Relaxed structures: Sr3PbO

In Sr3PbO, every Sr atom was replaced by Ca or Ba. Each began in the structure of Sr3PbO, and the atoms and the lattice relaxed within its symmetry.

Ba3PbO (Pm-3m), held on the lattice of Sr3PbO, relaxed in PBEsol (Quantum ESPRESSO):
{"group": "Pm-3m", "cell": {"a": 5.115}, "sites": [["Ba", "3c", 0, 0.5, 0.5], ["O", "1b", 0.5, 0.5, 0.5], ["Pb", "1a", 0, 0, 0]]}
